Relaxed structures: Hg4ZnTe5

One point defect at a time was put into Hg4ZnTe5: Te vacancy (site 1 of 5); Te vacancy (site 4 of 5); Hg vacancy (site 3 of 4). The perfect cell has 30 atoms. Its lattice was held, and the atoms relaxed.

A neutral Te vacancy (site 1 of 5) in Hg4ZnTe5 (Cm), 30-atom cell, relaxed in PBEsol (VASP):
29
Lattice="-6.8186 3.9367 0 6.8186 3.9367 0 -2.2729 -1.3122 -18.5787" pbc="T T T"
Hg -0.004 2.649 -17.746
Hg -2.254 6.546 -17.746
Te -6.517 1.486 -17.52
Te -2.512 1.463 -17.507
Te -4.535 4.966 -17.507
Zn -2.281 1.338 -14.9
Zn -4.528 5.229 -14.9
Zn 0.062 5.285 -14.898
Te -0.005 0.026 -14.091
Te 2.293 3.919 -14.091
Te -2.224 3.965 -14.097
Hg -0.004 0.015 -11.299
Hg 2.283 3.926 -11.299
Hg -2.22 3.967 -11.306
Te -4.517 2.641 -10.294
Te 0.018 2.628 -10.215
Te 4.557 2.638 -10.215
Hg -4.583 2.603 -7.527
Hg 0.133 2.581 -7.429
Hg 4.575 2.762 -7.429
Te -2.252 1.42 -6.39
Te -4.442 5.213 -6.39
Te -0.006 5.246 -6.441
Hg 0.555 5.569 -3.776
Hg -2.311 0.851 -3.693
Hg 1.855 1.51 -3.693
Te -0.038 -0.012 -2.334
Te 2.244 3.91 -2.334
Hg -2.891 3.58 -2.145

A neutral Te vacancy (site 4 of 5) in Hg4ZnTe5 (Cm), 30-atom cell, relaxed in PBEsol (VASP):
29
Lattice="-6.8186 3.9367 0 6.8186 3.9367 0 -2.2729 -1.3122 -18.5787" pbc="T T T"
Hg -4.607 2.589 -18.507
Hg -2.227 -1.143 -18.413
Hg 0.17 2.58 -18.413
Te -2.242 1.448 -17.376
Te -4.413 5.208 -17.376
Te -0.015 5.24 -17.397
Zn -6.095 1.73 -14.977
Zn -2.297 0.694 -14.916
Zn 1.725 1.6 -14.916
Te -0.019 0.01 -13.788
Te 2.272 3.915 -13.788
Hg -3.111 3.453 -13.539
Hg 0.016 0.01 -10.535
Hg 2.289 3.946 -10.535
Te -4.261 2.789 -10.319
Te -0.242 2.787 -10.312
Te -2.253 6.27 -10.312
Hg -4.483 2.661 -7.522
Hg -0.009 2.659 -7.539
Hg -2.247 6.536 -7.539
Te -2.245 1.289 -6.466
Te 2.267 1.348 -6.466
Te 0.054 5.28 -6.458
Hg -2.257 1.307 -3.686
Hg 2.276 1.328 -3.686
Hg 0.059 5.283 -3.676
Te -2.241 3.955 -2.688
Te 0.018 0.021 -2.611
Te 2.3 3.941 -2.611

A neutral Hg vacancy (site 3 of 4) in Hg4ZnTe5 (Cm), 30-atom cell, relaxed in PBEsol (VASP):
29
Lattice="-6.8186 3.9367 0 6.8186 3.9367 0 -2.2729 -1.3122 -18.5787" pbc="T T T"
Hg -2.267 -1.309 -18.532
Hg -4.548 2.617 -18.539
Hg -0.007 2.627 -18.539
Te -2.275 1.314 -17.478
Te 2.27 1.311 -17.492
Te 0.001 5.246 -17.478
Zn -2.27 1.314 -14.805
Zn 2.277 1.315 -14.818
Zn 0.003 5.251 -14.805
Te -0.001 -0.001 -14.041
Te -2.272 3.943 -14.041
Te 2.279 3.934 -14.041
Hg -0.093 -0.054 -11.159
Hg 2.348 3.882 -11.157
Hg -2.283 4.029 -11.157
Te -4.554 2.62 -10.225
Te -0.009 2.619 -10.225
Te 4.539 2.62 -9.98
Hg -4.539 2.624 -7.251
Hg 0.004 2.631 -7.251
Te -2.268 1.046 -6.656
Te 2.508 1.448 -6.661
Te -0.229 5.387 -6.656
Hg 2.244 1.295 -3.902
Hg -2.268 1.351 -3.896
Hg 0.036 5.234 -3.896
Te -0.004 -0.002 -2.77
Te -2.271 3.949 -2.774
Te 2.284 3.932 -2.774
